Crystal record: Bi2Sb4Te9 (P-3m1)

The starting structure is that of Sb2Te3 (R-3m), with 1/3 of the Sb replaced by Bi in one ordered arrangement.

We optimised the atoms and lattice with plane-wave r2SCAN+D3(BJ) in VASP, keeping the symmetry. For comparison we relaxed it with PBE+D3(BJ) (VASP) and the machine-learned potential PET-OMAD-S+D3(BJ).

Computing times, on virtual CPUs of a shared server
Method | k-points | One run
r2SCAN+D3(BJ) (VASP) | 6×6×1 | not given
r2SCAN+D3(BJ) (GPAW) | 6×6×1 | 12 min on 8 CPUs
PBE+D3(BJ) (VASP) | 6×6×1 | not given
r2SCAN (GPAW) | 6×6×1 | 11 min on 8 CPUs
PET-OMAD-S+D3(BJ) | n/a | under 1 s on 1 CPU
One run is the wall time to compute the 15-atom cell from scratch, at fixed geometry with those k-points, plus any analysis of its bands, orbitals and charges, which differs between methods.

The crystal is trigonal (P-3m1). Its primitive cell in extended XYZ format, in Å:
15
Lattice="4.3151 0 0 -2.1575 3.737 0 0 0 31.1075" pbc="T T T"
Sb 0 0 18.71
Sb 0 0 12.397
Sb 2.158 1.246 22.62
Sb 0 2.491 8.488
Te 0 0 24.303
Te 0 0 6.805
Te 0 0 0
Te 2.158 1.246 3.824
Te 2.158 1.246 17.025
Te 2.158 1.246 10.443
Te 0 2.491 14.083
Te 0 2.491 27.284
Te 0 2.491 20.665
Bi 2.158 1.246 29.036
Bi 0 2.491 2.071

Bi has 6 Te at 3.05 to 3.24 Å; Sb has 6 Te at 3.01 to 3.17 Å.

Property | Method and value
Formation energy (eV/atom) | r2SCAN+D3(BJ) gives −0.178, PBE+D3(BJ) gives −0.160, PET-OMAD-S+D3(BJ) gives −0.153
Bulk modulus (GPa) | PBE+D3(BJ) gives 39, PET-OMAD-S+D3(BJ) gives 46
Shear modulus (GPa) | PBE+D3(BJ) gives 24, PET-OMAD-S+D3(BJ) gives 20

At 0 K, PBE+D3(BJ) finds no imaginary vibration at the zone centre.